Relaxed structures: FeCo2Ni

The amount of Zn in FeCo2Ni was varied, by putting it in place of one Co atom (site 2 of 6) in cells of 36 and 12 atoms. In each cell the atoms and the lattice relaxed.

FeCo2Ni (P3m1), spin-polarized, relaxed in PBEsol (our DFT code) (doubtful):
{"group": "P3m1", "cell": {"a": 2.451, "c": 23.875}, "sites": [["Co", "1a", 0, 0, 0.4603], ["Co", "1a", 0, 0, 0.9543], ["Co", "1c", "2/3", "1/3", 0.2097], ["Co", "1c", "2/3", "1/3", 0.3773], ["Co", "1c", "2/3", "1/3", 0.5432], ["Co", "1c", "2/3", "1/3", 0.8723], ["Fe", "1a", 0, 0, 0.1234], ["Fe", "1a", 0, 0, 0.7892], ["Fe", "1c", "2/3", "1/3", 0.7112], ["Ni", "1a", 0, 0, 0.2934], ["Ni", "1a", 0, 0, 0.6272], ["Ni", "1c", "2/3", "1/3", 0.0383]]}

FeCo2Ni (P3m1), spin-polarized, relaxed in HSE12 (our DFT code) (doubtful):
{"group": "P3m1", "cell": {"a": 2.626, "c": 24.774}, "sites": [["Co", "1a", 0, 0, 0.4622], ["Co", "1a", 0, 0, 0.96], ["Co", "1c", "2/3", "1/3", 0.2029], ["Co", "1c", "2/3", "1/3", 0.3767], ["Co", "1c", "2/3", "1/3", 0.5446], ["Co", "1c", "2/3", "1/3", 0.8744], ["Fe", "1a", 0, 0, 0.1237], ["Fe", "1a", 0, 0, 0.7923], ["Fe", "1c", "2/3", "1/3", 0.7077], ["Ni", "1a", 0, 0, 0.2867], ["Ni", "1a", 0, 0, 0.6268], ["Ni", "1c", "2/3", "1/3", 0.042]]}

FeCo2Ni (P3m1), spin-polarized, relaxed in HSE06 (our DFT code) (doubtful):
{"group": "P3m1", "cell": {"a": 2.556, "c": 24.96}, "sites": [["Co", "1a", 0, 0, 0.4588], ["Co", "1a", 0, 0, 0.9562], ["Co", "1c", "2/3", "1/3", 0.2106], ["Co", "1c", "2/3", "1/3", 0.3762], ["Co", "1c", "2/3", "1/3", 0.5413], ["Co", "1c", "2/3", "1/3", 0.8747], ["Fe", "1a", 0, 0, 0.1224], ["Fe", "1a", 0, 0, 0.7939], ["Fe", "1c", "2/3", "1/3", 0.7072], ["Ni", "1a", 0, 0, 0.2947], ["Ni", "1a", 0, 0, 0.6241], ["Ni", "1c", "2/3", "1/3", 0.0401]]}

Zn substituting for Co (site 2 of 6) in FeCo2Ni (P3m1), 16.7% Zn, spin-polarized, relaxed in PBEsol (our DFT code) (doubtful):
12
Lattice="2.4659 0 0 -1.2329 2.1355 0 0 0 23.977" pbc="T T T"
Ni 0 1.424 0.889
Fe 1.233 0.712 2.914
Co 0 1.424 4.956
Ni 1.233 0.712 6.937
Zn 0 1.424 9.025
Co 1.233 0.712 11.158
Co 0 1.424 13.083
Ni 1.233 0.712 15.088
Fe 0 1.424 17.089
Fe 1.233 0.712 18.941
Co 0 1.424 20.915
Co 1.233 0.712 22.866

Zn substituting for Co (site 2 of 6) in FeCo2Ni (P3m1), 16.7% Zn, spin-polarized, relaxed in r2SCAN (VASP) (doubtful):
12
Lattice="2.4969 0 0 -1.2484 2.1624 0 0 0 24.7641" pbc="T T T"
Ni 0 1.442 1.012
Fe 1.248 0.721 3.058
Co 0 1.442 5.173
Ni 1.248 0.721 7.159
Zn 0 1.442 9.27
Co 1.248 0.721 11.446
Co 0 1.442 13.381
Ni 1.248 0.721 15.419
Fe 0 1.442 17.474
Fe 1.248 0.721 19.655
Co 0 1.442 21.793
Co 1.248 0.721 23.744

Zn substituting for Co (site 2 of 6) in FeCo2Ni (P3m1), 16.7% Zn, spin-polarized, relaxed in HSE12 (our DFT code) (doubtful):
12
Lattice="2.6562 0 0 -1.3281 2.3004 0 0 0 24.8778" pbc="T T T"
Ni 0 1.534 1.063
Fe 1.328 0.767 3.101
Co 0 1.534 5.06
Ni 1.328 0.767 7.093
Zn 0 1.534 9.257
Co 1.328 0.767 11.464
Co 0 1.534 13.374
Ni 1.328 0.767 15.521
Fe 0 1.534 17.693
Fe 1.328 0.767 19.871
Co 0 1.534 21.859
Co 1.328 0.767 23.909

Zn substituting for Co (site 2 of 6) in FeCo2Ni (P3m1), 16.7% Zn, spin-polarized, relaxed in HSE06 (our DFT code) (doubtful):
12
Lattice="2.6314 0 0 -1.3157 2.2788 0 0 0 24.3736" pbc="T T T"
Ni 0 1.519 1.06
Fe 1.316 0.76 3.046
Co 0 1.519 4.98
Ni 1.316 0.76 6.975
Zn 0 1.519 9.09
Co 1.316 0.76 11.268
Co 0 1.519 13.187
Ni 1.316 0.76 15.223
Fe 0 1.519 17.195
Fe 1.316 0.76 19.334
Co 0 1.519 21.474
Co 1.316 0.76 23.409
